Crystal record: SrSn2NiF8 (P2/m)

SrSn2NiF8 was modelled from SrCo2NiF8 (P2/m) by replacing Co by Sn.

How was it computed?
PBEsol: plane-wave DFT (our DFT code), gave the structure
HSE06: hybrid DFT (our DFT code), at the PBEsol geometry
MACE-MPA-0: machine-learned potential, relaxed for itself

Computing times, on virtual CPUs of a shared AMD EPYC server
Method | k-points | One run
PBEsol (our DFT code) | 7×5×7 | 2.8 min on 1 CPU
r2SCAN (VASP) | 7×5×7 | not given
HISS (our DFT code) | 7×5×7 | 78 s on 16 CPUs
HSE06 (our DFT code) | 7×5×7 | 73 s on 16 CPUs
MACE-MPA-0 | n/a | under 1 s on 1 CPU
PBEsol+DMFT (w2dynamics) | 6×6×6 | not given
One run is the wall time to compute the 12-atom cell from scratch, at fixed geometry with those k-points, plus any analysis of its bands, orbitals and charges, which differs between methods. DMFT's k-points and times are for primitive cells, which can have fewer atoms, and one run covers its bands and all the iterations of its loop.

A machine-learned potential finds that this structure, once disturbed, distorts and gains at least 24 meV per atom. The relaxed crystal lies within 0.1 Å of the higher symmetry Cmmm. In a test of crystals so near a higher symmetry, about one in twenty had stopped over 1 meV per atom short of its minimum. Bulk SrSn2NiF8 was computed with parallel spins. At its relaxed geometry under PBEsol, the lower of two antiparallel starts ends within 15 meV per magnetic atom, so the true order is left open.

Where are the atoms?
The crystal is monoclinic, P2/m (No. 10), with a = 5.312 Å, b = 7.057 Å, c = 5.315 Å, β = 91.4°. Its sites are F 2m (0.313, 0, 0.680), 2n (0.256, 1/2, 0.738), 4o (0.186, 0.282, 0.181); Sn 2l (1/2, 0.272, 1/2); Ni 1b (0, 1/2, 0); Sr 1a (0, 0, 0). Sr has 6 F at 2.41 Å; Ni has 6 F at 1.97 to 2.05 Å; Sn has 6 F at 2.35 to 2.44 Å.

What does the calculation predict?
Property | Method and value
Band gap (eV) | PBEsol gives 1.12, HSE06 gives 3.39
Formation energy (eV/atom) | PBEsol gives −2.419
Spin moment per atom (μB) | PBEsol gives 0.17, HSE06 gives 0.17
Volume per atom (Å³) | PBEsol gives 16.60, MACE-MPA-0 gives 17.55
Harmonic-mean electron mass (m_e) | PBEsol gives 1.183, HSE06 gives 0.681
Harmonic-mean hole mass (m_e) | PBEsol gives 1.23

In PBEsol the valence edge is mainly F p and Ni d; the conduction edge is mainly Ni d. Dynamical mean-field theory (PBEsol+DMFT in w2dynamics; U = 8.9 eV and J = 0.93 eV on Ni d; a static U of 12 eV on F p) describes the paramagnet at 600 K. Such results depend on U and J, and a gap is typically 0.6 eV off. The paramagnet is an insulator, whose states are 1% Ni d just below the gap and 1% just above. It has a gap of about 4.0 eV and unscreened d moments of up to 1.9 μB.

What is known of its stability?
At 0 K, PBEsol finds it unstable, with imaginary vibration at the zone centre (down to 144i cm⁻¹).